Relaxed structures: TiCu

In TiCu at 7.5 GPa, every Cu atom was replaced by Ni or Ag. Each began in the structure of TiCu, and the atoms and the lattice relaxed at 7.5 GPa within its symmetry.

TiNi (P-6m2), at 7.5 GPa, relaxed in PBEsol (VASP):
{"group": "P-6m2", "cell": {"a": 2.682, "c": 4.02}, "sites": [["Ni", "1d", "1/3", "2/3", 0.5], ["Ti", "1a", 0, 0, 0]]}

TiAg (P-6m2), at 7.5 GPa, relaxed in PBEsol (VASP):
{"group": "P-6m2", "cell": {"a": 2.751, "c": 4.734}, "sites": [["Ag", "1d", "1/3", "2/3", 0.5], ["Ti", "1a", 0, 0, 0]]}
